Crystal record: BeHg3Te4 (P3m1)

This crystal was derived from MgCd3Te4 (P3m1; itself made from CdTe by substitution) by replacing Mg by Be, then replacing Cd by Hg.

We optimised the atoms and lattice with plane-wave r2SCAN in our DFT code, keeping the symmetry. We then ran the hybrid HSE06 (VASP) on the result. For comparison we relaxed it with PBEsol (our DFT code) and the machine-learned potential SevenNet-0.

Computing times, on virtual CPUs of a shared AMD EPYC server
Method | k-points | One run
r2SCAN (our DFT code) | 10×10×3 | 1.7 min on 1 CPU
r2SCAN (VASP) | 10×10×3 | not given
PBEsol (our DFT code) | 10×10×3 | 84 s on 1 CPU
r2SCAN+rVV10 (VASP) | 10×10×3 | not given
MGGAC (VASP) | 10×10×3 | not given
SCAN0 (VASP) | 5×5×2 | not given
HSE06 (VASP) | 5×5×2 | not given
SevenNet-0 | n/a | under 1 s on 1 CPU
One run is the wall time to compute the 8-atom cell from scratch, at fixed geometry with those k-points, plus any analysis of its bands, orbitals and charges, which differs between methods.

Spin-orbit coupling is left out of the properties listed below, though the crystal holds Hg and Te.

The crystal is trigonal (P3m1). Its primitive cell in POSCAR format:
BeHg3Te4
1.0
4.4669 0 0
-2.2335 3.8685 0
0 0 14.9136
Be Hg Te
1 3 4
Direct
0.3333 0.6667 0.0011
0.6667 0.3333 0.2406
0.3333 0.6667 0.503
0.6667 0.3333 0.7667
0.3333 0.6667 0.1646
0.6667 0.3333 0.428
0.3333 0.6667 0.6908
0.6667 0.3333 0.9552

Be has 4 Te at 2.44 to 2.67 Å; Hg has 4 Te at 2.79 to 2.82 Å.

Property | r2SCAN | HSE06 | PBEsol | SevenNet-0
Band gap (eV) | 0.04 | 0.43 | 0.00 | n/a
Formation energy (eV/atom) | −0.187 | n/a | −0.122 | −0.183
Volume per atom (Å³) | 32.21 | n/a | 31.30 | 32.64
Bulk modulus (GPa) | n/a | n/a | 44 | 39
Shear modulus (GPa) | n/a | n/a | 16 | 9
Debye temperature from elasticity (K) | n/a | n/a | 153 | 121

The r2SCAN gap is so narrow that the bands may be crossed or inverted. SCAN0 typically makes a semiconductor's gap 0.7 eV too wide. The hybrid SCAN0 in the program VASP disagrees on the band gap, giving 0.94 eV. MGGAC in the program VASP disagrees on the band gap, giving 0.94 eV.

At 0 K, r2SCAN finds no imaginary vibration at the zone centre.